Relaxed structures: NaMnAs

Shear strain was applied to NaMnAs between [110] and [001]. The strain is the decrease of the right angle between them, in hundredths of a radian. Only the atoms relaxed in the strained cells.

NaMnAs (P4/nmm), +2.25% shear strain between [110] and [001], spin-polarized, relaxed in PBE (GPAW):
{"group": "C2/m", "cell": {"a": 5.807, "b": 5.807, "c": 7.1, "beta": 91.29}, "sites": [["As", "4i", 0.2463, 0.5, 0.7916], ["Mn", "4g", 0, 0.2509, 0], ["Na", "4i", 0.2462, 0, 0.6464]]}

NaMnAs (P4/nmm), +4.5% shear strain between [110] and [001], spin-polarized, relaxed in PBE (GPAW):
{"group": "C2/m", "cell": {"a": 5.809, "b": 5.807, "c": 7.101, "beta": 92.58}, "sites": [["As", "4i", 0.2423, 0.5, 0.7915], ["Mn", "4g", 0, 0.2512, 0], ["Na", "4i", 0.2425, 0, 0.6465]]}

NaMnAs (P4/nmm), +6.75% shear strain between [110] and [001], spin-polarized, relaxed in PBE (GPAW):
{"group": "C2/m", "cell": {"a": 5.81, "b": 5.807, "c": 7.103, "beta": 93.87}, "sites": [["As", "4i", 0.2384, 0.5, 0.7914], ["Mn", "4g", 0, 0.2519, 0], ["Na", "4i", 0.2387, 0, 0.6464]]}
